Relaxed structures: Fe4Pt6CoNi

Hydrostatic pressure was applied to Fe4Pt6CoNi. The atoms and the lattice relaxed at each pressure.

Fe4Pt6CoNi (P4/mmm), spin-polarized, relaxed in PBEsol:
{"group": "P4/mmm", "cell": {"a": 2.676, "c": 44.251}, "sites": [["Co", "2g", 0, 0, 0.1254], ["Fe", "2g", 0, 0, 0.042], ["Fe", "2g", 0, 0, 0.2089], ["Fe", "2g", 0, 0, 0.293], ["Fe", "2g", 0, 0, 0.4579], ["Ni", "2g", 0, 0, 0.3753], ["Pt", "1c", 0.5, 0.5, 0], ["Pt", "1d", 0.5, 0.5, 0.5], ["Pt", "2h", 0.5, 0.5, 0.0843], ["Pt", "2h", 0.5, 0.5, 0.1666], ["Pt", "2h", 0.5, 0.5, 0.251], ["Pt", "2h", 0.5, 0.5, 0.3342], ["Pt", "2h", 0.5, 0.5, 0.4164]]}

Fe4Pt6CoNi (P4/mmm), spin-polarized, relaxed in r2SCAN:
{"group": "P4/mmm", "cell": {"a": 2.714, "c": 44.551}, "sites": [["Co", "2g", 0, 0, 0.1256], ["Fe", "2g", 0, 0, 0.0421], ["Fe", "2g", 0, 0, 0.209], ["Fe", "2g", 0, 0, 0.2931], ["Fe", "2g", 0, 0, 0.4579], ["Ni", "2g", 0, 0, 0.3755], ["Pt", "1c", 0.5, 0.5, 0], ["Pt", "1d", 0.5, 0.5, 0.5], ["Pt", "2h", 0.5, 0.5, 0.0843], ["Pt", "2h", 0.5, 0.5, 0.1669], ["Pt", "2h", 0.5, 0.5, 0.2511], ["Pt", "2h", 0.5, 0.5, 0.3348], ["Pt", "2h", 0.5, 0.5, 0.4161]]}

Fe4Pt6CoNi (P4/mmm), at 2 GPa, spin-polarized, relaxed in PBEsol:
{"group": "P4/mmm", "cell": {"a": 2.671, "c": 44.157}, "sites": [["Co", "2g", 0, 0, 0.1255], ["Fe", "2g", 0, 0, 0.042], ["Fe", "2g", 0, 0, 0.209], ["Fe", "2g", 0, 0, 0.293], ["Fe", "2g", 0, 0, 0.458], ["Ni", "2g", 0, 0, 0.3755], ["Pt", "1c", 0.5, 0.5, 0], ["Pt", "1d", 0.5, 0.5, 0.5], ["Pt", "2h", 0.5, 0.5, 0.0843], ["Pt", "2h", 0.5, 0.5, 0.1667], ["Pt", "2h", 0.5, 0.5, 0.2509], ["Pt", "2h", 0.5, 0.5, 0.3344], ["Pt", "2h", 0.5, 0.5, 0.4166]]}

Fe4Pt6CoNi (P4/mmm), at 2 GPa, spin-polarized, relaxed in r2SCAN:
{"group": "P4/mmm", "cell": {"a": 2.707, "c": 44.397}, "sites": [["Co", "2g", 0, 0, 0.1256], ["Fe", "2g", 0, 0, 0.0421], ["Fe", "2g", 0, 0, 0.209], ["Fe", "2g", 0, 0, 0.2932], ["Fe", "2g", 0, 0, 0.4579], ["Ni", "2g", 0, 0, 0.3756], ["Pt", "1c", 0.5, 0.5, 0], ["Pt", "1d", 0.5, 0.5, 0.5], ["Pt", "2h", 0.5, 0.5, 0.0843], ["Pt", "2h", 0.5, 0.5, 0.1668], ["Pt", "2h", 0.5, 0.5, 0.2511], ["Pt", "2h", 0.5, 0.5, 0.3349], ["Pt", "2h", 0.5, 0.5, 0.4162]]}

Fe4Pt6CoNi (P4/mmm), at 4 GPa, spin-polarized, relaxed in PBEsol:
{"group": "P4/mmm", "cell": {"a": 2.665, "c": 44.019}, "sites": [["Co", "2g", 0, 0, 0.1255], ["Fe", "2g", 0, 0, 0.042], ["Fe", "2g", 0, 0, 0.209], ["Fe", "2g", 0, 0, 0.293], ["Fe", "2g", 0, 0, 0.458], ["Ni", "2g", 0, 0, 0.3755], ["Pt", "1c", 0.5, 0.5, 0], ["Pt", "1d", 0.5, 0.5, 0.5], ["Pt", "2h", 0.5, 0.5, 0.0843], ["Pt", "2h", 0.5, 0.5, 0.1667], ["Pt", "2h", 0.5, 0.5, 0.2509], ["Pt", "2h", 0.5, 0.5, 0.3344], ["Pt", "2h", 0.5, 0.5, 0.4166]]}

Fe4Pt6CoNi (P4/mmm), at 4 GPa, spin-polarized, relaxed in r2SCAN:
{"group": "P4/mmm", "cell": {"a": 2.7, "c": 44.259}, "sites": [["Co", "2g", 0, 0, 0.1256], ["Fe", "2g", 0, 0, 0.0421], ["Fe", "2g", 0, 0, 0.209], ["Fe", "2g", 0, 0, 0.2932], ["Fe", "2g", 0, 0, 0.4579], ["Ni", "2g", 0, 0, 0.3755], ["Pt", "1c", 0.5, 0.5, 0], ["Pt", "1d", 0.5, 0.5, 0.5], ["Pt", "2h", 0.5, 0.5, 0.0842], ["Pt", "2h", 0.5, 0.5, 0.1668], ["Pt", "2h", 0.5, 0.5, 0.2511], ["Pt", "2h", 0.5, 0.5, 0.3349], ["Pt", "2h", 0.5, 0.5, 0.4162]]}

Fe4Pt6CoNi (P4/mmm), at 6 GPa, spin-polarized, relaxed in PBEsol:
{"group": "P4/mmm", "cell": {"a": 2.658, "c": 43.891}, "sites": [["Co", "2g", 0, 0, 0.1255], ["Fe", "2g", 0, 0, 0.042], ["Fe", "2g", 0, 0, 0.209], ["Fe", "2g", 0, 0, 0.293], ["Fe", "2g", 0, 0, 0.458], ["Ni", "2g", 0, 0, 0.3755], ["Pt", "1c", 0.5, 0.5, 0], ["Pt", "1d", 0.5, 0.5, 0.5], ["Pt", "2h", 0.5, 0.5, 0.0843], ["Pt", "2h", 0.5, 0.5, 0.1667], ["Pt", "2h", 0.5, 0.5, 0.2509], ["Pt", "2h", 0.5, 0.5, 0.3344], ["Pt", "2h", 0.5, 0.5, 0.4166]]}

Fe4Pt6CoNi (P4/mmm), at 6 GPa, spin-polarized, relaxed in r2SCAN:
{"group": "P4/mmm", "cell": {"a": 2.693, "c": 44.127}, "sites": [["Co", "2g", 0, 0, 0.1256], ["Fe", "2g", 0, 0, 0.0421], ["Fe", "2g", 0, 0, 0.209], ["Fe", "2g", 0, 0, 0.2932], ["Fe", "2g", 0, 0, 0.4579], ["Ni", "2g", 0, 0, 0.3755], ["Pt", "1c", 0.5, 0.5, 0], ["Pt", "1d", 0.5, 0.5, 0.5], ["Pt", "2h", 0.5, 0.5, 0.0843], ["Pt", "2h", 0.5, 0.5, 0.1668], ["Pt", "2h", 0.5, 0.5, 0.2511], ["Pt", "2h", 0.5, 0.5, 0.3349], ["Pt", "2h", 0.5, 0.5, 0.4162]]}

Fe4Pt6CoNi (P4/mmm), at 8 GPa, spin-polarized, relaxed in PBEsol:
{"group": "P4/mmm", "cell": {"a": 2.653, "c": 43.766}, "sites": [["Co", "2g", 0, 0, 0.1255], ["Fe", "2g", 0, 0, 0.042], ["Fe", "2g", 0, 0, 0.209], ["Fe", "2g", 0, 0, 0.293], ["Fe", "2g", 0, 0, 0.458], ["Ni", "2g", 0, 0, 0.3755], ["Pt", "1c", 0.5, 0.5, 0], ["Pt", "1d", 0.5, 0.5, 0.5], ["Pt", "2h", 0.5, 0.5, 0.0843], ["Pt", "2h", 0.5, 0.5, 0.1667], ["Pt", "2h", 0.5, 0.5, 0.2509], ["Pt", "2h", 0.5, 0.5, 0.3344], ["Pt", "2h", 0.5, 0.5, 0.4166]]}

Fe4Pt6CoNi (P4/mmm), at 8 GPa, spin-polarized, relaxed in r2SCAN:
{"group": "P4/mmm", "cell": {"a": 2.686, "c": 44.002}, "sites": [["Co", "2g", 0, 0, 0.1256], ["Fe", "2g", 0, 0, 0.0421], ["Fe", "2g", 0, 0, 0.209], ["Fe", "2g", 0, 0, 0.2932], ["Fe", "2g", 0, 0, 0.4579], ["Ni", "2g", 0, 0, 0.3755], ["Pt", "1c", 0.5, 0.5, 0], ["Pt", "1d", 0.5, 0.5, 0.5], ["Pt", "2h", 0.5, 0.5, 0.0843], ["Pt", "2h", 0.5, 0.5, 0.1668], ["Pt", "2h", 0.5, 0.5, 0.2511], ["Pt", "2h", 0.5, 0.5, 0.3349], ["Pt", "2h", 0.5, 0.5, 0.4162]]}
